Relaxed structures: GaAl4PSb4

One point defect at a time was put into GaAl4PSb4: Al vacancy (next to 1 P and 3 Sb); Al vacancy (next to 4 Sb); Al-on-Sb antisite (next to 3 Al and 1 Ga). The perfect cell has 30 atoms. Its lattice was held, and the atoms relaxed.

GaAl4PSb4 (Cm), relaxed in PBEsol:
{"group": "Cm", "cell": {"a": 7.345, "b": 21.29, "c": 4.255, "beta": 125.41}, "sites": [["Al", "4b", 0.489, 0.0887, 0.989], ["Al", "4b", 0.4915, 0.2996, 0.9915], ["Ga", "2a", 0.0352, 0, 0.0354], ["P", "2a", 0.2475, 0, 0.7475], ["Sb", "4b", 0.2515, 0.1949, 0.7515], ["Sb", "4b", 0.2517, 0.4046, 0.7516]]}

GaAl4PSb4 (Cm), relaxed in r2SCAN:
{"group": "Cm", "cell": {"a": 7.371, "b": 21.356, "c": 4.27, "beta": 125.4}, "sites": [["Al", "4b", 0.008, 0.2002, 0.008], ["Al", "4b", 0.0113, 0.4109, 0.0113], ["Ga", "2a", 0.4658, 0.5, 0.9656], ["P", "2a", 0.2506, 0.5, 0.2506], ["Sb", "4b", 0.2487, 0.0955, 0.2488], ["Sb", "4b", 0.2488, 0.3047, 0.2488]]}

A neutral Al vacancy (next to 1 P and 3 Sb) in GaAl4PSb4 (Cm), 30-atom cell, relaxed in PBEsol:
29
Lattice="-4.2555 0 -5.9862 -8.5109 0 5.9862 -2.1277 10.6448 -2.9931" pbc="T T T"
Al -8.527 8.78 -6.087
Ga -4.201 0.098 -5.799
Sb -6.4 4.124 -4.521
Sb -10.666 8.617 -4.485
Sb -6.39 8.627 -4.486
Al -10.642 6.268 -3.172
Al -6.395 6.37 -3.078
Al -6.488 1.886 -3.044
Sb -8.809 2.04 -1.587
Sb -4.268 2.03 -1.483
Sb -12.717 6.502 -1.476
Sb -8.537 6.459 -1.493
Sb -4.294 6.467 -1.451
Al -8.524 8.832 -0.165
Al -12.728 4.227 -0.082
Al -12.74 8.78 -0.067
Al -8.454 4.207 -0.024
Al -4.38 4.233 0.031
Ga -8.445 0.046 0.223
Ga -4.341 0.009 0.252
P -2.148 0.032 1.444
P -10.596 0.034 1.494
Sb -10.617 4.175 1.534
Sb -10.605 8.639 1.533
P -6.385 0.187 1.566
Sb -6.426 3.802 1.731
Al -10.522 1.913 2.966
Al -10.633 6.395 2.981
Sb -8.176 2.072 4.365

A neutral Al vacancy (next to 1 P and 3 Sb) in GaAl4PSb4 (Cm), 30-atom cell, relaxed in r2SCAN:
29
Lattice="-4.2697 0 -6.0086 -8.5395 0 6.0086 -2.1349 10.678 -3.0043" pbc="T T T"
Al -8.553 8.791 -6.108
Ga -4.217 0.071 -5.815
Sb -6.424 4.15 -4.533
Sb -10.701 8.647 -4.515
Sb -6.408 8.64 -4.513
Al -10.682 6.33 -3.17
Al -6.491 1.894 -3.076
Al -6.415 6.395 -3.083
Ga -6.49 10.671 -2.768
Sb -4.283 2.033 -1.487
Sb -8.744 2.054 -1.536
Sb -12.77 6.521 -1.485
Sb -8.564 6.475 -1.507
Sb -4.3 6.485 -1.47
Al -8.552 8.829 -0.164
Al -12.774 4.267 -0.06
Al -12.783 8.797 -0.069
Al -8.5 4.248 -0.015
Al -4.372 4.251 0.012
Ga -8.471 0.025 0.222
P -10.632 0.023 1.51
P -2.158 0.016 1.463
P -6.404 0.108 1.542
Sb -10.659 4.196 1.543
Sb -10.644 8.658 1.53
Sb -6.438 3.919 1.687
Al -10.575 1.919 2.962
Al -10.667 6.421 2.986
Sb -8.297 2.085 4.447

A neutral Al vacancy (next to 4 Sb) in GaAl4PSb4 (Cm), 30-atom cell, relaxed in PBEsol:
29
Lattice="-4.2555 0 -5.9862 -8.5109 0 5.9862 -2.1277 10.6448 -2.9931" pbc="T T T"
Al -8.525 8.742 -6.062
Ga -4.246 0.113 -5.821
Sb -6.11 4.157 -4.717
Sb -6.372 8.615 -4.486
Sb -10.658 8.576 -4.43
Al -6.357 1.968 -3.146
Al -6.369 6.309 -3.143
Al -10.746 6.336 -2.942
Sb -4.245 2.044 -1.512
Sb -8.502 2.06 -1.516
Sb -8.501 6.452 -1.514
Sb -4.265 6.48 -1.515
Sb -12.822 6.149 -1.238
Al -12.76 8.663 -0.15
Al -8.509 8.732 -0.087
Al -8.571 4.255 -0.005
Al -4.191 4.265 -0.027
Ga -8.502 0.018 0.207
Ga -4.261 0.023 0.216
Sb -10.899 4.139 1.326
P -10.608 0.02 1.507
P -6.396 0.017 1.511
P -2.132 0.007 1.476
Sb -6.381 4.148 1.533
Sb -10.638 8.613 1.528
Al -10.55 1.962 2.944
Al -10.59 6.303 2.938
Al -6.462 1.904 2.995
Sb -8.5 2.399 4.727

A neutral Al vacancy (next to 4 Sb) in GaAl4PSb4 (Cm), 30-atom cell, relaxed in r2SCAN:
29
Lattice="-4.2697 0 -6.0086 -8.5395 0 6.0086 -2.1349 10.678 -3.0043" pbc="T T T"
Al -8.56 8.783 -6.065
Ga -4.246 0.07 -5.814
Sb -6.227 4.25 -4.659
P -6.397 0.017 -4.513
Sb -6.411 8.665 -4.508
Sb -10.703 8.592 -4.445
Al -6.327 1.984 -3.157
Al -6.446 6.398 -3.104
Al -10.792 6.342 -2.946
Sb -8.479 2.047 -1.535
Sb -4.232 2.069 -1.503
Sb -8.579 6.474 -1.492
Sb -4.322 6.528 -1.523
P -8.531 10.674 -1.49
Sb -12.957 6.227 -1.346
Al -4.218 4.311 -0.054
Al -12.836 8.689 -0.146
Al -8.539 8.758 -0.062
Al -8.566 4.244 -0.033
Ga -8.516 0.002 0.206
Ga -4.26 0.031 0.207
Sb -10.837 4.095 1.374
P -10.631 0.012 1.53
Sb -6.391 4.162 1.534
Sb -10.699 8.642 1.494
Al -10.731 6.345 2.903
Al -10.566 1.947 2.99
Al -6.404 1.895 2.971
Sb -8.432 2.282 4.693

A neutral Al-on-Sb antisite (next to 3 Al and 1 Ga) in GaAl4PSb4 (Cm), 30-atom cell, spin-polarized, relaxed in PBEsol:
30
Lattice="-4.2555 0 -5.9862 -8.5109 0 5.9862 -2.1277 10.6448 -2.9931" pbc="T T T"
Al -8.522 8.736 -6.043
Ga -4.284 0.157 -5.802
Sb -6.365 4.132 -4.478
Sb -10.661 8.605 -4.49
Sb -6.377 8.608 -4.49
Al -6.398 1.868 -3.06
Al -10.658 6.372 -3.052
Al -6.381 6.375 -3.051
Ga -10.655 10.632 -2.791
Ga -6.381 10.635 -2.777
Sb -8.586 2.026 -1.502
Sb -4.21 2.009 -1.503
Sb -8.526 6.494 -1.505
Sb -4.255 6.479 -1.489
P -12.758 10.634 -1.525
P -8.528 10.636 -1.541
P -4.283 10.62 -1.498
Sb -12.753 6.505 -1.438
Al -12.727 4.233 -0.073
Al -4.231 4.241 -0.062
Al -8.528 4.267 -0.071
Al -8.536 8.758 -0.073
Al -12.733 8.784 -0.046
Sb -6.393 4.145 1.483
Sb -10.615 4.149 1.553
Sb -10.629 8.661 1.552
Al -10.515 1.851 2.921
Al -6.488 1.881 2.886
Al -10.613 6.402 2.965
Al -8.488 2.067 4.578
